Computed properties of NbV2Sn (Ama2)

This crystal was derived from Nb3Si (Pm-3n) by replacing 66.7% of the Nb by V in an ordered pattern, then replacing Si by Sn.

Structure relaxed by r2SCAN in our DFT code. Relaxed separately: the hybrid HISS+SOC (our DFT code), PBEsol (our DFT code) and the machine-learned potential PET-MAD-S 1.6.

Computing times, on virtual CPUs of a shared AMD EPYC server
Method | k-points | One run
r2SCAN (our DFT code) | 7×7×7 | 91 s on 1 CPU
PBEsol (our DFT code) | 7×7×7 | 56 s on 1 CPU
MS1 (VASP) | 7×7×7 | not given
r2SCAN+D3(BJ) (our DFT code) | 7×7×7 | 2.8 min on 2 CPUs
HISS+SOC (our DFT code) | 6×6×6 | 5.8 min on 16 CPUs
PET-MAD-S 1.6 | n/a | under 1 s on 1 CPU
One run is the wall time to compute the 8-atom cell from scratch, at fixed geometry with those k-points, plus any analysis of its bands, orbitals and charges, which differs between methods.

r2SCAN: This metal's shear constants change too much with the k-mesh or smearing to give. HISS+SOC tends to make a metal's bands too wide and its moments too large, so a GGA is often nearer to measurement. HISS is a doubly range-separated hybrid on PBE, with exact exchange only at middle range. The density of states is a broadened average over interpolated bands, and can be 20% or more from the value at the Fermi level itself.

{"space_group": "Ama2 (No. 40)", "abc_angstrom": [5.09, 6.961, 7.378], "angles": [90, 90, 90], "sites": [["Sn", "4b", 0.25, 0.2316, 0.7501], ["Nb", "4b", 0.25, 0.1289, 0.3744], ["V", "4b", 0.25, 0.3569, 0.1107], ["V", "4a", 0, 0, 0.0148]]}

At 0 K, PBEsol finds almost no stiffness against one strain.

Property | r2SCAN | HISS+SOC | PBEsol | PET-MAD-S 1.6
Formation energy (eV/atom) | −0.115 | n/a | −0.120 | −0.109
Volume per atom (Å³) | 16.34 | 16.08 | 15.96 | 16.22
Bulk modulus (GPa) | 168 | n/a | n/a | 147
Density of states at E_F (states/eV per atom) | 1.17 | 0.76 | 1.32 | n/a
Highest phonon at Γ (cm⁻¹) | n/a | n/a | 247 | 249

It has no band gap in r2SCAN, and the states at the Fermi level are mainly V d. It has none in HISS+SOC either.

A sample of this composition has been made, with a cell that fits Pm-3n (Cody et al., 1964).